Relaxed structures: Ir

A uniaxial stress strained pure Ir along [001]. Positive strain is tensile. The atoms and the rest of the lattice relaxed, so that the only stress is the imposed one.

Ir (Fm-3m), +1.2% uniaxial strain along [001], relaxed in PBEsol (our DFT code):
{"group": "I4/mmm", "cell": {"a": 2.7, "c": 3.876}, "sites": [["Ir", "2a", 0, 0, 0]]}

Ir (Fm-3m), +1.2% uniaxial strain along [001], relaxed in PBEsol+SOC (VASP):
{"group": "I4/mmm", "cell": {"a": 2.704, "c": 3.883}, "sites": [["Ir", "2a", 0, 0, 0]]}

Ir (Fm-3m), +1.2% uniaxial strain along [001], relaxed in r2SCAN (our DFT code):
{"group": "I4/mmm", "cell": {"a": 2.71, "c": 3.891}, "sites": [["Ir", "2a", 0, 0, 0]]}

Ir (Fm-3m), +1.2% uniaxial strain along [001], relaxed in PBE (SIESTA):
{"group": "I4/mmm", "cell": {"a": 2.728, "c": 3.918}, "sites": [["Ir", "2a", 0, 0, 0]]}

Ir (Fm-3m), +2.4% uniaxial strain along [001], relaxed in PBEsol (our DFT code):
{"group": "I4/mmm", "cell": {"a": 2.691, "c": 3.922}, "sites": [["Ir", "2a", 0, 0, 0]]}

Ir (Fm-3m), +2.4% uniaxial strain along [001], relaxed in PBEsol+SOC (VASP):
{"group": "I4/mmm", "cell": {"a": 2.695, "c": 3.929}, "sites": [["Ir", "2a", 0, 0, 0]]}

Ir (Fm-3m), +2.4% uniaxial strain along [001], relaxed in r2SCAN (our DFT code):
{"group": "I4/mmm", "cell": {"a": 2.702, "c": 3.937}, "sites": [["Ir", "2a", 0, 0, 0]]}

Ir (Fm-3m), +2.4% uniaxial strain along [001], relaxed in PBE (SIESTA):
{"group": "I4/mmm", "cell": {"a": 2.719, "c": 3.965}, "sites": [["Ir", "2a", 0, 0, 0]]}

Ir (Fm-3m), +3.6% uniaxial strain along [001], relaxed in PBEsol (our DFT code):
{"group": "I4/mmm", "cell": {"a": 2.683, "c": 3.968}, "sites": [["Ir", "2a", 0, 0, 0]]}

Ir (Fm-3m), +3.6% uniaxial strain along [001], relaxed in PBEsol+SOC (VASP):
{"group": "I4/mmm", "cell": {"a": 2.687, "c": 3.975}, "sites": [["Ir", "2a", 0, 0, 0]]}

Ir (Fm-3m), +3.6% uniaxial strain along [001], relaxed in r2SCAN (our DFT code):
{"group": "I4/mmm", "cell": {"a": 2.694, "c": 3.984}, "sites": [["Ir", "2a", 0, 0, 0]]}

Ir (Fm-3m), +3.6% uniaxial strain along [001], relaxed in PBE (SIESTA):
{"group": "I4/mmm", "cell": {"a": 2.711, "c": 4.011}, "sites": [["Ir", "2a", 0, 0, 0]]}

Ir (Fm-3m), +3.6% uniaxial strain along [001], other dimensions held, relaxed in PBEsol (our DFT code):
{"group": "I4/mmm", "cell": {"a": 2.708, "c": 3.968}, "sites": [["Ir", "2a", 0, 0, 0]]}

Ir (Fm-3m), +3.6% uniaxial strain along [001], other dimensions held, relaxed in PBEsol+SOC (VASP):
{"group": "I4/mmm", "cell": {"a": 2.713, "c": 3.975}, "sites": [["Ir", "2a", 0, 0, 0]]}

Ir (Fm-3m), +3.6% uniaxial strain along [001], other dimensions held, relaxed in r2SCAN (our DFT code):
{"group": "I4/mmm", "cell": {"a": 2.719, "c": 3.984}, "sites": [["Ir", "2a", 0, 0, 0]]}

Ir (Fm-3m), +3.6% uniaxial strain along [001], other dimensions held, relaxed in PBE (SIESTA):
{"group": "I4/mmm", "cell": {"a": 2.738, "c": 4.011}, "sites": [["Ir", "2a", 0, 0, 0]]}
